Relaxed structures: InGaAl2N4

Hydrostatic pressure was applied to InGaAl2N4. The atoms and the lattice relaxed at each pressure.

InGaAl2N4 (C2/m), relaxed in PBE0:
{"group": "C2/m", "cell": {"a": 9.98, "b": 2.99, "c": 5.218, "beta": 99.92}, "sites": [["Al", "4i", 0.2471, 0.5, 0.2434], ["Ga", "2a", 0, 0, 0], ["In", "2d", 0, 0.5, 0.5], ["N", "4i", 0.1319, 0.5, 0.8879], ["N", "4i", 0.1387, 0, 0.3652]]}

InGaAl2N4 (C2/m), at 4 GPa, relaxed in HSE06:
{"group": "C2/m", "cell": {"a": 9.929, "b": 2.976, "c": 5.188, "beta": 99.94}, "sites": [["Al", "4i", 0.2476, 0.5, 0.244], ["Ga", "2a", 0, 0, 0], ["In", "2d", 0, 0.5, 0.5], ["N", "4i", 0.1319, 0.5, 0.8882], ["N", "4i", 0.1389, 0, 0.3658]]}

InGaAl2N4 (C2/m), at 4 GPa, relaxed in PBEsol:
{"group": "C2/m", "cell": {"a": 9.957, "b": 2.984, "c": 5.2, "beta": 99.98}, "sites": [["Al", "4i", 0.2482, 0.5, 0.2445], ["Ga", "2a", 0, 0, 0], ["In", "2d", 0, 0.5, 0.5], ["N", "4i", 0.1323, 0.5, 0.8884], ["N", "4i", 0.1394, 0, 0.366]]}

InGaAl2N4 (C2/m), at 4 GPa, relaxed in r2SCAN:
{"group": "C2/m", "cell": {"a": 9.957, "b": 2.982, "c": 5.202, "beta": 99.93}, "sites": [["Al", "4i", 0.2474, 0.5, 0.2438], ["Ga", "2a", 0, 0, 0], ["In", "2d", 0, 0.5, 0.5], ["N", "4i", 0.1322, 0.5, 0.8884], ["N", "4i", 0.1392, 0, 0.3656]]}

InGaAl2N4 (C2/m), at 4 GPa, relaxed in PBE0:
{"group": "C2/m", "cell": {"a": 9.929, "b": 2.975, "c": 5.188, "beta": 99.94}, "sites": [["Al", "4i", 0.2476, 0.5, 0.2439], ["Ga", "2a", 0, 0, 0], ["In", "2d", 0, 0.5, 0.5], ["N", "4i", 0.1319, 0.5, 0.8882], ["N", "4i", 0.1389, 0, 0.3656]]}

InGaAl2N4 (C2/m), at 8 GPa, relaxed in HSE06:
{"group": "C2/m", "cell": {"a": 9.882, "b": 2.961, "c": 5.161, "beta": 99.95}, "sites": [["Al", "4i", 0.248, 0.5, 0.2444], ["Ga", "2a", 0, 0, 0], ["In", "2d", 0, 0.5, 0.5], ["N", "4i", 0.132, 0.5, 0.8884], ["N", "4i", 0.1391, 0, 0.3661]]}

InGaAl2N4 (C2/m), at 8 GPa, relaxed in PBEsol:
{"group": "C2/m", "cell": {"a": 9.906, "b": 2.968, "c": 5.171, "beta": 99.98}, "sites": [["Al", "4i", 0.2485, 0.5, 0.2448], ["Ga", "2a", 0, 0, 0], ["In", "2d", 0, 0.5, 0.5], ["N", "4i", 0.1323, 0.5, 0.8886], ["N", "4i", 0.1396, 0, 0.3662]]}

InGaAl2N4 (C2/m), at 8 GPa, relaxed in r2SCAN:
{"group": "C2/m", "cell": {"a": 9.908, "b": 2.967, "c": 5.173, "beta": 99.94}, "sites": [["Al", "4i", 0.2478, 0.5, 0.2442], ["Ga", "2a", 0, 0, 0], ["In", "2d", 0, 0.5, 0.5], ["N", "4i", 0.1322, 0.5, 0.8886], ["N", "4i", 0.1394, 0, 0.3659]]}

InGaAl2N4 (C2/m), at 8 GPa, relaxed in PBE0:
{"group": "C2/m", "cell": {"a": 9.881, "b": 2.961, "c": 5.161, "beta": 99.95}, "sites": [["Al", "4i", 0.248, 0.5, 0.2443], ["Ga", "2a", 0, 0, 0], ["In", "2d", 0, 0.5, 0.5], ["N", "4i", 0.1319, 0.5, 0.8884], ["N", "4i", 0.1391, 0, 0.366]]}

InGaAl2N4 (C2/m), at 12 GPa, relaxed in HSE06:
{"group": "C2/m", "cell": {"a": 9.837, "b": 2.948, "c": 5.136, "beta": 99.95}, "sites": [["Al", "4i", 0.2484, 0.5, 0.2447], ["Ga", "2a", 0, 0, 0], ["In", "2d", 0, 0.5, 0.5], ["N", "4i", 0.132, 0.5, 0.8886], ["N", "4i", 0.1392, 0, 0.3663]]}

InGaAl2N4 (C2/m), at 12 GPa, relaxed in PBEsol:
{"group": "C2/m", "cell": {"a": 9.857, "b": 2.954, "c": 5.144, "beta": 99.97}, "sites": [["Al", "4i", 0.2489, 0.5, 0.2452], ["Ga", "2a", 0, 0, 0], ["In", "2d", 0, 0.5, 0.5], ["N", "4i", 0.1323, 0.5, 0.8889], ["N", "4i", 0.1397, 0, 0.3665]]}

InGaAl2N4 (C2/m), at 12 GPa, relaxed in r2SCAN:
{"group": "C2/m", "cell": {"a": 9.862, "b": 2.953, "c": 5.147, "beta": 99.95}, "sites": [["Al", "4i", 0.2482, 0.5, 0.2445], ["Ga", "2a", 0, 0, 0], ["In", "2d", 0, 0.5, 0.5], ["N", "4i", 0.1322, 0.5, 0.8888], ["N", "4i", 0.1395, 0, 0.3662]]}

InGaAl2N4 (C2/m), at 12 GPa, relaxed in PBE0:
{"group": "C2/m", "cell": {"a": 9.836, "b": 2.947, "c": 5.136, "beta": 99.95}, "sites": [["Al", "4i", 0.2483, 0.5, 0.2446], ["Ga", "2a", 0, 0, 0], ["In", "2d", 0, 0.5, 0.5], ["N", "4i", 0.132, 0.5, 0.8886], ["N", "4i", 0.1392, 0, 0.3662]]}
